Relaxed structures: GaAlBi2

In GaAlBi2, a fraction x of the Bi atoms was replaced by Sb. Every composition used one cell of 8 atoms with 4 of these sites, and the atoms and the lattice relaxed.

GaAlBi2 (I-42d), relaxed in r2SCAN+rVV10:
{"group": "I-42d", "cell": {"a": 6.331, "c": 12.666}, "sites": [["Al", "4b", 0, 0, 0.5], ["Bi", "8d", 0.2483, 0.75, 0.125], ["Ga", "4a", 0, 0, 0]]}

Ga2Al2Bi3Sb (C2), relaxed in PBEsol:
{"group": "C2", "cell": {"a": 14.062, "b": 6.289, "c": 6.289, "beta": 116.53}, "sites": [["Al", "4c", 0.1229, 0.3802, 0.368], ["Bi", "2b", 0, 0.1223, 0.5], ["Bi", "4c", 0.25, 0.1251, 0.2486], ["Ga", "4c", 0.1234, 0.8699, 0.8788], ["Sb", "2a", 0, 0.6272, 0]]}

Ga2Al2Bi3Sb (C2), relaxed in r2SCAN+rVV10:
{"group": "C2", "cell": {"a": 14.042, "b": 6.28, "c": 6.279, "beta": 116.53}, "sites": [["Al", "4c", 0.123, 0.38, 0.3682], ["Bi", "2b", 0, 0.1225, 0.5], ["Bi", "4c", 0.25, 0.1251, 0.2487], ["Ga", "4c", 0.1235, 0.8701, 0.8786], ["Sb", "2a", 0, 0.6271, 0]]}

GaAlBiSb (Cc), relaxed in PBEsol:
{"group": "Cc", "cell": {"a": 8.824, "b": 8.824, "c": 7.633, "beta": 125.26}, "sites": [["Al", "4a", 0.1199, 0.3701, 0], ["Bi", "4a", 0.2511, 0.3739, 0.75], ["Ga", "4a", 0.13, 0.1199, 0.5], ["Sb", "4a", 0.249, 0.124, 0.25]]}

GaAlBiSb (Cc), relaxed in r2SCAN+rVV10:
{"group": "Cc", "cell": {"a": 8.81, "b": 8.81, "c": 7.625, "beta": 125.27}, "sites": [["Al", "4a", 0.1201, 0.3702, 0], ["Bi", "4a", 0.251, 0.3739, 0.75], ["Ga", "4a", 0.1299, 0.12, 0.5], ["Sb", "4a", 0.249, 0.124, 0.25]]}

Ga2Al2BiSb3 (C2), relaxed in PBEsol:
{"group": "C2", "cell": {"a": 13.827, "b": 6.184, "c": 6.184, "beta": 116.55}, "sites": [["Al", "4c", 0.127, 0.6299, 0.8721], ["Bi", "2a", 0, 0.3732, 0], ["Ga", "4c", 0.1266, 0.1201, 0.3815], ["Sb", "2b", 0, 0.8768, 0.5], ["Sb", "4c", 0.25, 0.875, 0.2527]]}

Ga2Al2BiSb3 (C2), relaxed in r2SCAN+rVV10:
{"group": "C2", "cell": {"a": 13.818, "b": 6.179, "c": 6.18, "beta": 116.55}, "sites": [["Al", "4c", 0.1269, 0.6298, 0.8721], ["Bi", "2a", 0, 0.3733, 0], ["Ga", "4c", 0.1266, 0.1202, 0.3814], ["Sb", "2b", 0, 0.8767, 0.5], ["Sb", "4c", 0.25, 0.875, 0.2526]]}
